Crystal record: SrPdCd (P-6m2)

This crystal was derived from SrPdIn (P-6m2) by replacing In by Cd.

Method
Our DFT code relaxed the cell in r2SCAN, with our DFT code's soft PAW datasets, plane waves to 500 eV, Gaussian smearing of 0.1 eV. A copy was also relaxed with PBEsol (our DFT code).

Computing times, on virtual CPUs of a shared Intel Xeon server
Method | k-points | One run
r2SCAN (our DFT code) | 9×9×8 | 69 s on 1 CPU
r2SCAN (VASP) | 9×9×8 | not given
PBEsol (our DFT code) | 9×9×8 | 47 s on 1 CPU
r2SCAN+SOC (our DFT code) | 9×9×8 | 98 s on 1 CPU
HSE06 (our DFT code) | 7×7×7 | 72 s on 2 CPUs
One run is the wall time to compute the 3-atom cell from scratch, at fixed geometry with those k-points, plus any analysis of its bands, orbitals and charges, which differs between methods.

The plasma energy is the unscreened one, from the bands' slopes on the Fermi surface, which was sampled on a fine grid of its own, and not on the k-mesh. It is not the plasmon's energy, which is shifted by transitions between bands. Among metals that have been measured, Drude fits to optical data mostly come within 10% of such values for simple and noble metals. They are up to about 40% lower for transition metals and their compounds, and lower still for strongly correlated ones. The mean over directions is a root mean square. The product ρλ of resistivity and mean free path follows from the Fermi surface alone, which was sampled on a fine grid of its own, and not on the k-mesh. It assumes one mean free path λ for all electrons, and gives neither ρ nor λ by itself. The smaller it is, the less resistivity a thin film's or wire's surfaces add. As a guide to real films it is rough: among metals that have been measured, fits to resistivity against thickness match it for some, and are larger for most, at times tenfold. The mean over directions is a harmonic one, and can be far from the value in any one direction: here the values in the basal plane and along c differ by a factor of up to 1.7.

Properties
Property | Method and value
Formation energy (eV/atom) | r2SCAN gives −0.527, PBEsol gives −0.456
Volume per atom (Å³) | r2SCAN gives 26.46, PBEsol gives 25.46
Drude plasma energy (mean over directions), in eV | r2SCAN gives 5.14, PBEsol gives 5.02
Resistivity times mean free path, ρλ (mean over directions), in 10⁻¹⁶ Ω m² | r2SCAN gives 15.7, PBEsol gives 15.8

It has no band gap in r2SCAN. It has none in HSE06 either. BLYP in the program VASP disagrees on the volume per atom, giving 28.77 Å³.

Stability
At 0 K, PBEsol finds an imaginary vibration in a supercell of 648 atoms, which may only come from too few k-points.

Structure
The crystal is hexagonal (P-6m2). Its primitive cell in fractional coordinates:
a, b, c = 4.68, 4.68, 4.184 Å; α, β, γ = 90°, 90°, 120°
Sr 0 0 0
Pd 0.3333 0.6667 0.5
Cd 0.6667 0.3333 0.5